Computed properties of SbGa2Al2N5 (R3m)

This crystal was modelled from InGa2Al2N5 (R3m; itself made from GaN by substitution) by replacing In by Sb.

Method
We optimised the atoms and lattice with plane-wave r2SCAN in our DFT code, keeping the symmetry. For comparison we relaxed it with the hybrid HSE06 (our DFT code) and PBEsol (our DFT code).

Computing times, on virtual CPUs of a shared AMD EPYC server
Method | k-points | One run
r2SCAN (our DFT code) | 11×11×11 | 2.6 min on 1 CPU
r2SCAN (VASP) | 11×11×11 | not given
PBEsol (our DFT code) | 11×11×11 | 1.7 min on 1 CPU
TPSS (VASP) | 11×11×11 | not given
TM (VASP) | 11×11×11 | not given
HSE06 (our DFT code) | 10×10×10 | 58 s on 12 CPUs
One run is the wall time to compute the 10-atom cell from scratch, at fixed geometry with those k-points, plus any analysis of its bands, orbitals and charges, which differs between methods.

A machine-learned potential finds that this structure, once disturbed, distorts and gains at least 40 meV per atom.

Properties
Formation energy (eV/atom): r2SCAN gives −0.635, HSE06 gives −0.506, PBEsol gives −0.577
Volume per atom (Å³): r2SCAN gives 11.95, HSE06 gives 11.88, PBEsol gives 11.95
Highest TO phonon at Γ (cm⁻¹): r2SCAN gives 759, PBEsol gives 736

It has no band gap in r2SCAN. It has none in HSE06 either.

Stability
At 0 K, r2SCAN finds no imaginary vibration at the zone centre, though the machine-learned potential SevenNet-l3i5 finds it unstable against strain.

Structure
{"space_group": "R3m (No. 160, hexagonal axes)", "abc_angstrom": [3.154, 3.154, 41.617], "angles": [90, 90, 120], "sites": [["N", "3a", 0, 0, 0.3434], ["N", "3a", 0, 0, 0.7389], ["N", "3a", 0, 0, 0.1617], ["N", "3a", 0, 0, 0.5574], ["N", "3a", 0, 0, 0.9504], ["Al", "3a", 0, 0, 0.9965], ["Al", "3a", 0, 0, 0.6032], ["Ga", "3a", 0, 0, 0.3913], ["Ga", "3a", 0, 0, 0.2086], ["Sb", "3a", 0, 0, 0.7986]]}

Al has 4 N at 1.91 to 1.92 Å; Ga has 4 N at 1.92 to 2.00 Å; Sb has 4 N at 2.20 to 2.49 Å.